Relaxed structures: LiNbOsSn

In LiNbOsSn, every Sn atom was replaced by Si, Ge or Pb. Each began in the structure of LiNbOsSn, and the atoms and the lattice relaxed within its symmetry.

LiNbOsSn (F-43m), relaxed in LDA (VASP):
{"group": "F-43m", "cell": {"a": 6.275}, "sites": [["Li", "4a", 0, 0, 0], ["Nb", "4c", 0.25, 0.25, 0.25], ["Os", "4b", 0, 0, 0.5], ["Sn", "4d", 0.25, 0.25, 0.75]]}

LiNbOsSn (F-43m), relaxed in N12 (VASP):
{"group": "F-43m", "cell": {"a": 6.276}, "sites": [["Li", "4a", 0, 0, 0], ["Nb", "4c", 0.25, 0.25, 0.25], ["Os", "4b", 0, 0, 0.5], ["Sn", "4d", 0.25, 0.25, 0.75]]}

LiNbOsSn (F-43m), relaxed in SCAN (VASP):
{"group": "F-43m", "cell": {"a": 6.296}, "sites": [["Li", "4a", 0, 0, 0], ["Nb", "4c", 0.25, 0.25, 0.25], ["Os", "4b", 0, 0, 0.5], ["Sn", "4d", 0.25, 0.25, 0.75]]}

LiNbOsSn (F-43m), relaxed in HSE03 (VASP):
{"group": "F-43m", "cell": {"a": 6.305}, "sites": [["Li", "4a", 0, 0, 0], ["Nb", "4c", 0.25, 0.25, 0.25], ["Os", "4b", 0, 0, 0.5], ["Sn", "4d", 0.25, 0.25, 0.75]]}

LiNbOsSn (F-43m), relaxed in rev-vdW-DF2 (CP2K):
{"group": "F-43m", "cell": {"a": 6.374}, "sites": [["Li", "4a", 0, 0, 0], ["Nb", "4c", 0.25, 0.25, 0.25], ["Os", "4b", 0, 0, 0.5], ["Sn", "4d", 0.25, 0.25, 0.75]]}

LiNbOsSi (F-43m), relaxed in LDA (VASP):
{"group": "F-43m", "cell": {"a": 6.007}, "sites": [["Li", "4a", 0, 0, 0], ["Nb", "4c", 0.25, 0.25, 0.25], ["Os", "4b", 0, 0, 0.5], ["Si", "4d", 0.25, 0.25, 0.75]]}

LiNbOsSi (F-43m), relaxed in N12 (VASP):
{"group": "F-43m", "cell": {"a": 5.995}, "sites": [["Li", "4a", 0, 0, 0], ["Nb", "4c", 0.25, 0.25, 0.25], ["Os", "4b", 0, 0, 0.5], ["Si", "4d", 0.25, 0.25, 0.75]]}

LiNbOsSi (F-43m), relaxed in SCAN (VASP):
{"group": "F-43m", "cell": {"a": 6.017}, "sites": [["Li", "4a", 0, 0, 0], ["Nb", "4c", 0.25, 0.25, 0.25], ["Os", "4b", 0, 0, 0.5], ["Si", "4d", 0.25, 0.25, 0.75]]}

LiNbOsSi (F-43m), relaxed in HSE06 (our DFT code):
{"group": "F-43m", "cell": {"a": 6.02}, "sites": [["Li", "4a", 0, 0, 0], ["Nb", "4c", 0.25, 0.25, 0.25], ["Os", "4b", 0, 0, 0.5], ["Si", "4d", 0.25, 0.25, 0.75]]}

LiNbOsSi (F-43m), relaxed in HSE03 (VASP):
{"group": "F-43m", "cell": {"a": 6.023}, "sites": [["Li", "4a", 0, 0, 0], ["Nb", "4c", 0.25, 0.25, 0.25], ["Os", "4b", 0, 0, 0.5], ["Si", "4d", 0.25, 0.25, 0.75]]}

LiNbOsGe (F-43m), relaxed in PBEsol (Quantum ESPRESSO):
{"group": "F-43m", "cell": {"a": 6.085}, "sites": [["Ge", "4d", 0.25, 0.25, 0.75], ["Li", "4a", 0, 0, 0], ["Nb", "4c", 0.25, 0.25, 0.25], ["Os", "4b", 0, 0, 0.5]]}

LiNbOsGe (F-43m), relaxed in LDA (VASP):
{"group": "F-43m", "cell": {"a": 6.074}, "sites": [["Ge", "4d", 0.25, 0.25, 0.75], ["Li", "4a", 0, 0, 0], ["Nb", "4c", 0.25, 0.25, 0.25], ["Os", "4b", 0, 0, 0.5]]}

LiNbOsGe (F-43m), relaxed in N12 (VASP):
{"group": "F-43m", "cell": {"a": 6.06}, "sites": [["Ge", "4d", 0.25, 0.25, 0.75], ["Li", "4a", 0, 0, 0], ["Nb", "4c", 0.25, 0.25, 0.25], ["Os", "4b", 0, 0, 0.5]]}

LiNbOsGe (F-43m), relaxed in SCAN (VASP):
{"group": "F-43m", "cell": {"a": 6.078}, "sites": [["Ge", "4d", 0.25, 0.25, 0.75], ["Li", "4a", 0, 0, 0], ["Nb", "4c", 0.25, 0.25, 0.25], ["Os", "4b", 0, 0, 0.5]]}

LiNbOsGe (F-43m), relaxed in HSE06 (our DFT code):
{"group": "F-43m", "cell": {"a": 6.09}, "sites": [["Ge", "4d", 0.25, 0.25, 0.75], ["Li", "4a", 0, 0, 0], ["Nb", "4c", 0.25, 0.25, 0.25], ["Os", "4b", 0, 0, 0.5]]}

LiNbOsGe (F-43m), relaxed in HSE03 (VASP):
{"group": "F-43m", "cell": {"a": 6.098}, "sites": [["Ge", "4d", 0.25, 0.25, 0.75], ["Li", "4a", 0, 0, 0], ["Nb", "4c", 0.25, 0.25, 0.25], ["Os", "4b", 0, 0, 0.5]]}

LiNbOsPb (F-43m), relaxed in LDA (VASP):
{"group": "F-43m", "cell": {"a": 6.36}, "sites": [["Li", "4a", 0, 0, 0], ["Nb", "4c", 0.25, 0.25, 0.25], ["Os", "4b", 0, 0, 0.5], ["Pb", "4d", 0.25, 0.25, 0.75]]}

LiNbOsPb (F-43m), relaxed in N12 (VASP):
{"group": "F-43m", "cell": {"a": 6.372}, "sites": [["Li", "4a", 0, 0, 0], ["Nb", "4c", 0.25, 0.25, 0.25], ["Os", "4b", 0, 0, 0.5], ["Pb", "4d", 0.25, 0.25, 0.75]]}

LiNbOsPb (F-43m), relaxed in SCAN (VASP):
{"group": "F-43m", "cell": {"a": 6.367}, "sites": [["Li", "4a", 0, 0, 0], ["Nb", "4c", 0.25, 0.25, 0.25], ["Os", "4b", 0, 0, 0.5], ["Pb", "4d", 0.25, 0.25, 0.75]]}

LiNbOsPb (F-43m), relaxed in HSE06 (our DFT code):
{"group": "F-43m", "cell": {"a": 6.383}, "sites": [["Li", "4a", 0, 0, 0], ["Nb", "4c", 0.25, 0.25, 0.25], ["Os", "4b", 0, 0, 0.5], ["Pb", "4d", 0.25, 0.25, 0.75]]}

LiNbOsPb (F-43m), relaxed in HSE03 (VASP):
{"group": "F-43m", "cell": {"a": 6.389}, "sites": [["Li", "4a", 0, 0, 0], ["Nb", "4c", 0.25, 0.25, 0.25], ["Os", "4b", 0, 0, 0.5], ["Pb", "4d", 0.25, 0.25, 0.75]]}

LiNbOsPb (F-43m), relaxed in rev-vdW-DF2 (CP2K):
{"group": "F-43m", "cell": {"a": 6.48}, "sites": [["Li", "4a", 0, 0, 0], ["Nb", "4c", 0.25, 0.25, 0.25], ["Os", "4b", 0, 0, 0.5], ["Pb", "4d", 0.25, 0.25, 0.75]]}

LiNbOsPb (F-43m), held on the lattice of LiNbOsSn, relaxed in r2SCAN (our DFT code):
{"group": "F-43m", "cell": {"a": 6.33}, "sites": [["Li", "4a", 0, 0, 0], ["Nb", "4c", 0.25, 0.25, 0.25], ["Os", "4b", 0, 0, 0.5], ["Pb", "4d", 0.25, 0.25, 0.75]]}

LiNbOsPb (F-43m), held on the lattice of LiNbOsSn, relaxed in PBEsol (Quantum ESPRESSO):
{"group": "F-43m", "cell": {"a": 6.293}, "sites": [["Li", "4a", 0, 0, 0], ["Nb", "4c", 0.25, 0.25, 0.25], ["Os", "4b", 0, 0, 0.5], ["Pb", "4d", 0.25, 0.25, 0.75]]}

LiNbOsPb (F-43m), held on the lattice of LiNbOsSn, relaxed in LDA (VASP):
{"group": "F-43m", "cell": {"a": 6.275}, "sites": [["Li", "4a", 0, 0, 0], ["Nb", "4c", 0.25, 0.25, 0.25], ["Os", "4b", 0, 0, 0.5], ["Pb", "4d", 0.25, 0.25, 0.75]]}

LiNbOsPb (F-43m), held on the lattice of LiNbOsSn, relaxed in N12 (VASP):
{"group": "F-43m", "cell": {"a": 6.276}, "sites": [["Li", "4a", 0, 0, 0], ["Nb", "4c", 0.25, 0.25, 0.25], ["Os", "4b", 0, 0, 0.5], ["Pb", "4d", 0.25, 0.25, 0.75]]}

LiNbOsPb (F-43m), held on the lattice of LiNbOsSn, relaxed in SCAN (VASP):
{"group": "F-43m", "cell": {"a": 6.296}, "sites": [["Li", "4a", 0, 0, 0], ["Nb", "4c", 0.25, 0.25, 0.25], ["Os", "4b", 0, 0, 0.5], ["Pb", "4d", 0.25, 0.25, 0.75]]}

LiNbOsPb (F-43m), held on the lattice of LiNbOsSn, relaxed in HSE06 (our DFT code):
{"group": "F-43m", "cell": {"a": 6.3}, "sites": [["Li", "4a", 0, 0, 0], ["Nb", "4c", 0.25, 0.25, 0.25], ["Os", "4b", 0, 0, 0.5], ["Pb", "4d", 0.25, 0.25, 0.75]]}

LiNbOsPb (F-43m), held on the lattice of LiNbOsSn, relaxed in HSE03 (VASP):
{"group": "F-43m", "cell": {"a": 6.305}, "sites": [["Li", "4a", 0, 0, 0], ["Nb", "4c", 0.25, 0.25, 0.25], ["Os", "4b", 0, 0, 0.5], ["Pb", "4d", 0.25, 0.25, 0.75]]}
